Relaxed structures: AgAlO2

The crystal structure of AgAlO2 was changed from R-3m to P63/mmc or I-42d. The composition was held, and the atoms and the lattice relaxed within each structure's symmetry.

AgAlO2 (P63/mmc), relaxed in r2SCAN+D4 (VASP):
{"group": "P6_3/mmc", "cell": {"a": 2.869, "c": 12.223}, "sites": [["Ag", "2c", "1/3", "2/3", 0.25], ["Al", "2a", 0, 0, 0], ["O", "4f", "1/3", "2/3", 0.078]]}

AgAlO2 (I-42d), relaxed in r2SCAN+D4 (VASP):
{"group": "I-42d", "cell": {"a": 4.968, "c": 8.116}, "sites": [["Ag", "4a", 0, 0, 0], ["Al", "4b", 0, 0, 0.5], ["O", "8d", 0.1436, 0.75, 0.625]]}
